Relaxed structures: Nb2W2Se5Te3

Biaxial strain was applied to Nb2W2Se5Te3 in the (0001) plane. Positive strain is tensile. Indices refer to the conventional cell of the ordered crystal (P3m1). The atoms and the rest of the lattice relaxed, so that the only stress is the imposed one.

Nb2W2Se5Te3 (P3m1), -0.5% biaxial strain in the (0001) plane, relaxed in rev-vdW-DF2 (VASP):
{"group": "P3m1", "cell": {"a": 3.444, "c": 26.636}, "sites": [["Nb", "1a", 0, 0, 0.8745], ["Nb", "1b", "1/3", "2/3", 0.1132], ["Se", "1a", 0, 0, 0.0515], ["Se", "1a", 0, 0, 0.5618], ["Se", "1b", "1/3", "2/3", 0.4465], ["Se", "1b", "1/3", "2/3", 0.8114], ["Se", "1b", "1/3", "2/3", 0.9377], ["Te", "1a", 0, 0, 0.1869], ["Te", "1a", 0, 0, 0.6928], ["Te", "1b", "1/3", "2/3", 0.3155], ["W", "1a", 0, 0, 0.3859], ["W", "1b", "1/3", "2/3", 0.6223]]}

Nb2W2Se5Te3 (P3m1), +0.5% biaxial strain in the (0001) plane, relaxed in rev-vdW-DF2 (VASP):
{"group": "P3m1", "cell": {"a": 3.479, "c": 26.533}, "sites": [["Nb", "1a", 0, 0, 0.8748], ["Nb", "1b", "1/3", "2/3", 0.1132], ["Se", "1a", 0, 0, 0.0519], ["Se", "1a", 0, 0, 0.5619], ["Se", "1b", "1/3", "2/3", 0.4461], ["Se", "1b", "1/3", "2/3", 0.8118], ["Se", "1b", "1/3", "2/3", 0.9377], ["Te", "1a", 0, 0, 0.1867], ["Te", "1a", 0, 0, 0.6924], ["Te", "1b", "1/3", "2/3", 0.3156], ["W", "1a", 0, 0, 0.3858], ["W", "1b", "1/3", "2/3", 0.6221]]}

Nb2W2Se5Te3 (P3m1), +1% biaxial strain in the (0001) plane, relaxed in rev-vdW-DF2 (VASP):
{"group": "P3m1", "cell": {"a": 3.496, "c": 26.477}, "sites": [["Nb", "1a", 0, 0, 0.8748], ["Nb", "1b", "1/3", "2/3", 0.1133], ["Se", "1a", 0, 0, 0.0521], ["Se", "1a", 0, 0, 0.562], ["Se", "1b", "1/3", "2/3", 0.4459], ["Se", "1b", "1/3", "2/3", 0.812], ["Se", "1b", "1/3", "2/3", 0.9377], ["Te", "1a", 0, 0, 0.1867], ["Te", "1a", 0, 0, 0.6922], ["Te", "1b", "1/3", "2/3", 0.3155], ["W", "1a", 0, 0, 0.3857], ["W", "1b", "1/3", "2/3", 0.6221]]}

Nb2W2Se5Te3 (P3m1), +1% biaxial strain in the (0001) plane, other dimensions held, relaxed in rev-vdW-DF2 (VASP):
{"group": "P3m1", "cell": {"a": 3.496, "c": 26.589}, "sites": [["Nb", "1a", 0, 0, 0.8748], ["Nb", "1b", "1/3", "2/3", 0.1133], ["Se", "1a", 0, 0, 0.0523], ["Se", "1a", 0, 0, 0.5622], ["Se", "1b", "1/3", "2/3", 0.4457], ["Se", "1b", "1/3", "2/3", 0.8121], ["Se", "1b", "1/3", "2/3", 0.9374], ["Te", "1a", 0, 0, 0.1864], ["Te", "1a", 0, 0, 0.692], ["Te", "1b", "1/3", "2/3", 0.3159], ["W", "1a", 0, 0, 0.3857], ["W", "1b", "1/3", "2/3", 0.6221]]}
